Computed properties of HfZr3CN3 (I4mm)

The starting structure is that of ZrN (Fm-3m), with 1/4 of the N replaced by C and 1/4 of the Zr replaced by Hf in one ordered arrangement.

Structure relaxed by PBEsol in the program VASP. Relaxed separately: the machine-learned potential PET-OMAD-S.

Computing times, on virtual CPUs of a shared server
Method | k-points | One run
PBEsol (VASP) | 10×10×10 | 2 min on 2 CPUs
r2SCAN (VASP) | 10×10×10 | 3.1 min on 4 CPUs
PET-OMAD-S | n/a | under 1 s on 1 CPU
One run is the wall time to compute the 8-atom cell from scratch, at fixed geometry with those k-points, plus any analysis of its bands, orbitals and charges, which differs between methods.

The density of states is a broadened average over interpolated bands, and can be 20% or more from the value at the Fermi level itself. The formation energy's elemental references include diamond-cubic C. The k-mesh alone can make changes of about 3% in the density of states, so its trend here is hardly resolved.

The crystal is tetragonal (I4mm). Its primitive cell in POSCAR format:
HfZr3CN3
1.0
-2.2837 2.2837 -4.5735
2.2837 -2.2837 -4.5735
-2.2837 -2.2837 4.5735
C N Zr Hf
1 3 3 1
Direct
0.497 0.497 0
0.0042 0.0042 0
0.2495 0.7495 0.5
0.7495 0.2495 0.5
0.7468 0.7468 0
0 0.5 0.5
0.5 0 0.5
0.2532 0.2532 0

Formation energy (eV/atom): PBEsol gives −1.753, PET-OMAD-S gives −1.753
Bulk modulus (GPa): PET-OMAD-S gives 236
Density of states within 0.4 eV of E_F (states/eV per atom): PBEsol gives 0.27

At 0 K, PET-OMAD-S finds no imaginary vibration in a supercell of 64 atoms.